Relaxed structures: MgCd5Se6

One point defect at a time was put into MgCd5Se6: Se vacancy (site 3 of 6); Cd vacancy (site 1 of 5); Cd vacancy (site 4 of 5). The perfect cell has 48 atoms. Its lattice was held, and the atoms relaxed.

A neutral Se vacancy (site 3 of 6) in MgCd5Se6 (P3m1), 48-atom cell, relaxed in r2SCAN:
47
Lattice="8.6423 0 0 -4.3212 7.4845 0 0 0 21.1087" pbc="T T T"
Cd 0.039 2.527 0.017
Cd -2.11 6.251 0.017
Se -0.019 2.488 2.685
Se 4.318 2.49 2.657
Se -2.173 6.22 2.685
Se 2.146 6.226 2.68
Cd 2.156 1.242 3.582
Cd 6.458 1.239 3.631
Cd -0.015 4.978 3.631
Cd 4.305 4.969 3.631
Se 2.097 1.208 6.251
Se 6.408 1.231 6.315
Se -0.073 4.945 6.303
Se 4.272 4.93 6.315
Mg 2.097 6.197 7.043
Mg -0.039 2.442 7.094
Mg 4.213 2.429 7.149
Mg -2.223 6.226 7.094
Se 2.077 6.186 9.617
Se -0.018 2.408 9.7
Se -2.243 6.261 9.7
Se 4.039 2.329 9.771
Cd 6.355 1.24 10.425
Cd 4.254 4.879 10.425
Cd -0.084 4.938 10.549
Cd 1.904 1.096 11.158
Se 6.567 1.158 13.104
Se 4.288 5.104 13.104
Se -0.18 4.883 13.2
Cd 0.416 2.115 13.676
Cd -2.279 6.783 13.676
Cd 1.982 6.131 14.009
Cd 5.019 2.895 14.208
Se 0.133 2.493 16.427
Se -2.093 6.349 16.427
Se 4.434 2.557 16.719
Se 2.21 6.263 16.657
Cd 0.007 4.991 17.41
Cd 6.649 1.287 17.51
Cd 4.442 5.11 17.51
Cd 2.199 1.267 17.551
Se 0.013 4.994 20.119
Se 2.21 1.273 20.207
Se 6.545 1.258 20.185
Se 4.365 5.035 20.185
Cd 4.39 2.532 21.084
Cd 2.167 6.238 21.097

A neutral Se vacancy (site 3 of 6) in MgCd5Se6 (P3m1), 48-atom cell, relaxed in PBEsol:
47
Lattice="8.5798 0 0 -4.2899 7.4303 0 0 0 20.94" pbc="T T T"
Cd 0.039 2.51 0.01
Cd -2.094 6.205 0.01
Se 4.292 2.475 2.625
Se -0.016 2.472 2.656
Se -2.154 6.176 2.656
Se 2.133 6.182 2.652
Cd 2.144 1.235 3.537
Cd 6.414 1.233 3.592
Cd -0.012 4.944 3.591
Cd 4.277 4.934 3.592
Se 2.086 1.202 6.183
Se -0.071 4.909 6.239
Se 6.364 1.227 6.252
Se 4.248 4.894 6.252
Mg -0.033 2.425 7.043
Mg -2.204 6.185 7.043
Mg 2.085 6.155 6.981
Mg 4.183 2.412 7.103
Se 2.058 6.139 9.555
Se 3.988 2.3 9.722
Se -0.014 2.387 9.65
Se -2.228 6.22 9.65
Cd 6.302 1.233 10.344
Cd 4.221 4.836 10.344
Cd -0.086 4.901 10.483
Cd 1.875 1.08 11.111
Se 6.52 1.146 13
Se 4.255 5.07 13
Se -0.186 4.843 13.114
Cd 0.403 2.099 13.571
Cd -2.269 6.726 13.571
Cd 1.966 6.086 13.897
Cd 4.965 2.864 14.092
Se 0.137 2.478 16.291
Se -2.073 6.306 16.291
Se 2.199 6.22 16.523
Se 4.402 2.539 16.594
Cd 0.012 4.958 17.268
Cd 2.183 1.257 17.412
Cd 6.605 1.282 17.362
Cd 4.415 5.075 17.362
Se 6.5 1.249 20.017
Se 2.196 1.265 20.046
Se 0.015 4.96 19.952
Se 4.335 5.001 20.017
Cd 4.361 2.515 20.906
Cd 2.153 6.194 20.922

A neutral Cd vacancy (site 1 of 5) in MgCd5Se6 (P3m1), 48-atom cell, spin-polarized, relaxed in r2SCAN:
{"group": "P3m1", "cell": {"a": 8.642, "c": 21.109}, "sites": [["Cd", "1a", 0, 0, 0.4962], ["Cd", "1a", 0, 0, 0.8343], ["Cd", "1b", "1/3", "2/3", 0.0032], ["Cd", "1b", "1/3", "2/3", 0.6651], ["Cd", "3d", 0.331, 0.1655, 0.0074], ["Cd", "3d", 0.3339, 0.1669, 0.6651], ["Cd", "3d", 0.5001, 0.0001, 0.4951], ["Cd", "3d", 0.5001, 0.0003, 0.8355], ["Cd", "3d", 0.5036, 0.0072, 0.1672], ["Mg", "1b", "1/3", "2/3", 0.3295], ["Mg", "3d", 0.3353, 0.1677, 0.3283], ["Se", "1a", 0, 0, 0.2971], ["Se", "1a", 0, 0, 0.6225], ["Se", "1a", 0, 0, 0.9601], ["Se", "1b", "1/3", "2/3", 0.1287], ["Se", "1b", "1/3", "2/3", 0.4528], ["Se", "1b", "1/3", "2/3", 0.7917], ["Se", "3d", 0, 0.5, 0.6218], ["Se", "3d", 0.0005, 0.5002, 0.2946], ["Se", "3d", 0.3179, 0.1589, 0.1318], ["Se", "3d", 0.3324, 0.1662, 0.4522], ["Se", "3d", 0.3339, 0.1669, 0.7914], ["Se", "3d", 0.5011, 0.0022, 0.9615]]}

A neutral Cd vacancy (site 1 of 5) in MgCd5Se6 (P3m1), 48-atom cell, spin-polarized, relaxed in PBEsol:
{"group": "P3m1", "cell": {"a": 8.58, "c": 20.94}, "sites": [["Cd", "1b", "1/3", "2/3", 0.4963], ["Cd", "1b", "1/3", "2/3", 0.8347], ["Cd", "1c", "2/3", "1/3", 0.0042], ["Cd", "1c", "2/3", "1/3", 0.6654], ["Cd", "3d", 0.1663, 0.3327, 0.6654], ["Cd", "3d", 0.1676, 0.3352, 0.008], ["Cd", "3d", 0.323, 0.1615, 0.1668], ["Cd", "3d", 0.333, 0.1665, 0.495], ["Cd", "3d", 0.3332, 0.1666, 0.8359], ["Mg", "1c", "2/3", "1/3", 0.328], ["Mg", "3d", 0.1692, 0.3385, 0.3273], ["Se", "1b", "1/3", "2/3", 0.2901], ["Se", "1b", "1/3", "2/3", 0.6231], ["Se", "1b", "1/3", "2/3", 0.9605], ["Se", "1c", "2/3", "1/3", 0.1294], ["Se", "1c", "2/3", "1/3", 0.453], ["Se", "1c", "2/3", "1/3", 0.7921], ["Se", "3d", 0.1664, 0.3327, 0.7919], ["Se", "3d", 0.1672, 0.3345, 0.4529], ["Se", "3d", 0.1768, 0.3537, 0.1321], ["Se", "3d", 0.3312, 0.1656, 0.962], ["Se", "3d", 0.3325, 0.1662, 0.294], ["Se", "3d", 0.3334, 0.1667, 0.6222]]}

A neutral Cd vacancy (site 4 of 5) in MgCd5Se6 (P3m1), 48-atom cell, relaxed in r2SCAN:
{"group": "P3m1", "cell": {"a": 8.642, "c": 21.109}, "sites": [["Cd", "1a", 0, 0, 0.1703], ["Cd", "1a", 0, 0, 0.4977], ["Cd", "1b", "1/3", "2/3", 0.6677], ["Cd", "1b", "1/3", "2/3", 0.9978], ["Cd", "3d", 0.0001, 0.5001, 0.4987], ["Cd", "3d", 0.0003, 0.5002, 0.1686], ["Cd", "3d", 0.3168, 0.1584, 0.9991], ["Cd", "3d", 0.3321, 0.166, 0.6707], ["Cd", "3d", 0.5043, 0.0087, 0.8322], ["Mg", "1b", "1/3", "2/3", 0.3317], ["Mg", "3d", 0.3341, 0.167, 0.3318], ["Se", "1a", 0, 0, 0.2967], ["Se", "1a", 0, 0, 0.6235], ["Se", "1a", 0, 0, 0.9466], ["Se", "1b", "1/3", "2/3", 0.1254], ["Se", "1b", "1/3", "2/3", 0.4548], ["Se", "1b", "1/3", "2/3", 0.7934], ["Se", "3d", 0.0001, 0.5001, 0.2954], ["Se", "3d", 0.3193, 0.1596, 0.7946], ["Se", "3d", 0.3322, 0.1661, 0.1262], ["Se", "3d", 0.334, 0.167, 0.4547], ["Se", "3d", 0.5006, 0.0013, 0.6248], ["Se", "3d", 0.5017, 0.0033, 0.9591]]}

A neutral Cd vacancy (site 4 of 5) in MgCd5Se6 (P3m1), 48-atom cell, relaxed in PBEsol:
{"group": "P3m1", "cell": {"a": 8.58, "c": 20.94}, "sites": [["Cd", "1a", 0, 0, 0.1698], ["Cd", "1a", 0, 0, 0.4984], ["Cd", "1b", "1/3", "2/3", 0.6685], ["Cd", "1b", "1/3", "2/3", 0.9967], ["Cd", "3d", 0.0002, 0.5001, 0.4998], ["Cd", "3d", 0.0004, 0.5002, 0.1676], ["Cd", "3d", 0.3152, 0.1576, 0.9983], ["Cd", "3d", 0.3317, 0.1658, 0.6719], ["Cd", "3d", 0.5053, 0.0105, 0.8315], ["Mg", "1b", "1/3", "2/3", 0.3317], ["Mg", "3d", 0.3343, 0.1672, 0.3318], ["Se", "1a", 0, 0, 0.296], ["Se", "1a", 0, 0, 0.6243], ["Se", "1a", 0, 0, 0.9438], ["Se", "1b", "1/3", "2/3", 0.1244], ["Se", "1b", "1/3", "2/3", 0.4558], ["Se", "1b", "1/3", "2/3", 0.7941], ["Se", "3d", 0.0001, 0.5001, 0.2943], ["Se", "3d", 0.3144, 0.1572, 0.7958], ["Se", "3d", 0.3318, 0.1659, 0.1253], ["Se", "3d", 0.3342, 0.1671, 0.4558], ["Se", "3d", 0.5008, 0.0017, 0.6259], ["Se", "3d", 0.5019, 0.0038, 0.9586]]}
